Relaxed structures: KIO3

In KIO3, every K atom was replaced by Na, Rb or Cs. Each began in the structure of KIO3, and the atoms and the lattice relaxed within its symmetry.

KIO3 (R3c), relaxed in LDA (VASP):
{"group": "R3c", "cell": {"a": 6.079, "c": 14.741}, "sites": [["I", "6a", 0, 0, 0.2533], ["K", "6a", 0, 0, 0.0049], ["O", "18b", 0.1334, 0.3686, 0.8584]]}

KIO3 (R3c), relaxed in optPBE-vdW (VASP):
{"group": "R3c", "cell": {"a": 6.296, "c": 15.89}, "sites": [["I", "6a", 0, 0, 0.2507], ["K", "6a", 0, 0, 0.0014], ["O", "18b", 0.0405, 0.463, 0.4715]]}

NaIO3 (R3c), relaxed in r2SCAN (our DFT code):
{"group": "R3c", "cell": {"a": 5.7, "c": 16.627}, "sites": [["I", "6a", 0, 0, 0.2479], ["Na", "6a", 0, 0, 0.0285], ["O", "18b", 0.0265, 0.2982, 0.7967]]}

NaIO3 (R3c), relaxed in PBEsol (our DFT code):
{"group": "R3c", "cell": {"a": 5.711, "c": 16.232}, "sites": [["I", "6a", 0, 0, 0.2533], ["Na", "6a", 0, 0, 0.4744], ["O", "18b", 0.0672, 0.3626, 0.8686]]}

NaIO3 (R3c), relaxed in LDA (VASP):
{"group": "R3c", "cell": {"a": 5.6, "c": 15.712}, "sites": [["I", "6a", 0, 0, 0.2444], ["Na", "6a", 0, 0, 0.0251], ["O", "18b", 0.0258, 0.3963, 0.4657]]}

NaIO3 (R3c), relaxed in optPBE-vdW (VASP):
{"group": "R3c", "cell": {"a": 5.736, "c": 16.786}, "sites": [["I", "6a", 0, 0, 0.248], ["Na", "6a", 0, 0, 0.0282], ["O", "18b", 0.0284, 0.3029, 0.7968]]}

RbIO3 (started in R3c), relaxed in PBEsol (our DFT code) (doubtful: it relaxed to a cell whose proportions differ from the given one's by over 8%):
{"group": "R3m", "cell": {"a": 6.308, "c": 7.828}, "sites": [["I", "3a", 0, 0, 0.4978], ["O", "9b", 0.0379, 0.519, 0.0531], ["Rb", "3a", 0, 0, 0.0097]]}

CsIO3 (R3m), relaxed in LDA (VASP):
{"group": "R3m", "cell": {"a": 6.357, "c": 7.731}, "sites": [["Cs", "3a", 0, 0, 0.0143], ["I", "3a", 0, 0, 0.4988], ["O", "9b", 0.0423, 0.5211, 0.0513]]}

CsIO3 (R3m), relaxed in optPBE-vdW (VASP):
{"group": "R3m", "cell": {"a": 6.652, "c": 8.25}, "sites": [["Cs", "3a", 0, 0, 0.0103], ["I", "3a", 0, 0, 0.4914], ["O", "9b", 0.0493, 0.5247, 0.0551]]}

RbIO3 (R3m), held on the lattice of KIO3, relaxed in r2SCAN (our DFT code):
{"group": "R3m", "cell": {"a": 6.292, "c": 7.78}, "sites": [["I", "3a", 0, 0, 0.4979], ["O", "9b", 0.0404, 0.5202, 0.0527], ["Rb", "3a", 0, 0, 0.0111]]}

RbIO3 (R3m), held on the lattice of KIO3, relaxed in PBEsol (our DFT code):
{"group": "R3m", "cell": {"a": 6.194, "c": 7.75}, "sites": [["I", "3a", 0, 0, 0.4994], ["O", "9b", 0.0334, 0.5167, 0.0517], ["Rb", "3a", 0, 0, 0.0124]]}

RbIO3 (R3m), held on the lattice of KIO3, relaxed in LDA (VASP):
{"group": "R3m", "cell": {"a": 6.079, "c": 7.371}, "sites": [["I", "3a", 0, 0, 0.5065], ["O", "9b", 0.0311, 0.5155, 0.0477], ["Rb", "3a", 0, 0, 0.0174]]}

RbIO3 (R3m), held on the lattice of KIO3, relaxed in optPBE-vdW (VASP):
{"group": "R3m", "cell": {"a": 6.295, "c": 7.943}, "sites": [["I", "3a", 0, 0, 0.4969], ["O", "9b", 0.0352, 0.5176, 0.0528], ["Rb", "3a", 0, 0, 0.0116]]}
